Relaxed structures: K2PdH4

In K2PdH4, every K atom was replaced by Li or Ag. Each began in the structure of K2PdH4, and the atoms and the lattice relaxed within its symmetry.

K2PdH4 (I4/mmm), relaxed in r2SCAN (VASP):
{"group": "I4/mmm", "cell": {"a": 5.826, "c": 7.609}, "sites": [["H", "8h", 0.2, 0.2, 0], ["K", "4d", 0, 0.5, 0.25], ["Pd", "2a", 0, 0, 0]]}

K2PdH4 (I4/mmm), relaxed in PBEsol (VASP):
{"group": "I4/mmm", "cell": {"a": 5.78, "c": 7.587}, "sites": [["H", "8h", 0.2013, 0.2013, 0], ["K", "4d", 0, 0.5, 0.25], ["Pd", "2a", 0, 0, 0]]}

K2PdH4 (I4/mmm), relaxed in PBE (GPAW):
{"group": "I4/mmm", "cell": {"a": 5.874, "c": 7.665}, "sites": [["H", "8h", 0.1994, 0.1994, 0], ["K", "4d", 0, 0.5, 0.25], ["Pd", "2a", 0, 0, 0]]}

Ag2PdH4 (I4/mmm), unstable to distortion according to a learned potential, relaxed in r2SCAN (VASP):
{"group": "I4/mmm", "cell": {"a": 5.14, "c": 5.655}, "sites": [["Ag", "4d", 0, 0.5, 0.25], ["H", "8h", 0.2294, 0.2294, 0], ["Pd", "2a", 0, 0, 0]]}

Ag2PdH4 (I4/mmm), held on the lattice of K2PdH4, relaxed in r2SCAN (VASP):
{"group": "I4/mmm", "cell": {"a": 5.826, "c": 7.608}, "sites": [["Ag", "4d", 0, 0.5, 0.25], ["H", "8h", 0.2021, 0.2021, 0], ["Pd", "2a", 0, 0, 0]]}

Ag2PdH4 (I4/mmm), held on the lattice of K2PdH4, relaxed in PBEsol (VASP):
{"group": "I4/mmm", "cell": {"a": 5.781, "c": 7.587}, "sites": [["Ag", "4d", 0, 0.5, 0.25], ["H", "8h", 0.2039, 0.2039, 0], ["Pd", "2a", 0, 0, 0]]}

Ag2PdH4 (I4/mmm), held on the lattice of K2PdH4, relaxed in PBE (GPAW):
{"group": "I4/mmm", "cell": {"a": 5.874, "c": 7.665}, "sites": [["Ag", "4d", 0, 0.5, 0.25], ["H", "8h", 0.2014, 0.2014, 0], ["Pd", "2a", 0, 0, 0]]}
